Computed properties of Cd2HgF6 (C2/c)

This crystal was derived from Cd2HgF6 (Immm; itself made from CdF2 by substitution) by rearranging the Cd and Hg atoms into a pattern of space group C2/c.

We optimised the atoms and lattice with plane-wave PBEsol in VASP, keeping the symmetry. We then ran the hybrid HSE06 (VASP) and GLLB-SC (GPAW) on the result. For comparison we relaxed it with the machine-learned potential SevenNet-0+D3(BJ).

Computing times, on virtual CPUs of a shared server
Method | k-points | One run
PBEsol (VASP) | 4×4×4 | not given
GLLB-SC (GPAW) | 4×4×4 | 7.5 min on 2 CPUs
HSE06 (VASP) | 2×2×2 | not given
SevenNet-0+D3(BJ) | n/a | under 1 s on 1 CPU
One run is the wall time to compute the 18-atom cell from scratch, at fixed geometry with those k-points, plus any analysis of its bands, orbitals and charges, which differs between methods.

Spin-orbit coupling is left out of the properties listed below, though the crystal holds Hg.

data_Cd2HgF6
_symmetry_space_group_name_H-M 'C2/c'
_symmetry_Int_Tables_number 15
_cell_length_a 6.671
_cell_length_b 11.558
_cell_length_c 6.67
_cell_angle_alpha 90
_cell_angle_beta 109.41
_cell_angle_gamma 90
loop_
_atom_site_label
_atom_site_fract_x
_atom_site_fract_y
_atom_site_fract_z
F1 0.1183 0.0835 0.6226
F2 0.37 0.0863 0.3702
F3 0.1268 0.2477 0.1227
Cd1 0 0.2489 0.75
Cd2 0 0.0834 0.25
Hg1 0 0.416 0.25

Cd has 8 F at 2.33 to 2.35 Å; Hg has 8 F at 2.39 to 2.40 Å.

At 0 K, local-orbital LDA in the program SIESTA finds no imaginary vibration at the zone centre.

Property | Method and value
Band gap (eV) | PBEsol gives 1.88, HSE06 gives 4.05, GLLB-SC gives 4.69
Formation energy (eV/atom) | PBEsol gives −1.919, SevenNet-0+D3(BJ) gives −1.922
Volume per atom (Å³) | PBEsol gives 13.47, SevenNet-0+D3(BJ) gives 13.82
Bulk modulus (GPa) | SevenNet-0+D3(BJ) gives 85
Harmonic-mean electron mass (m_e) | PBEsol gives 0.348, GLLB-SC gives 0.485

In PBEsol the gap is direct in this ordered cell; the valence edge is mainly F p and Hg d; the conduction edge is mainly Hg s, Cd s and F s.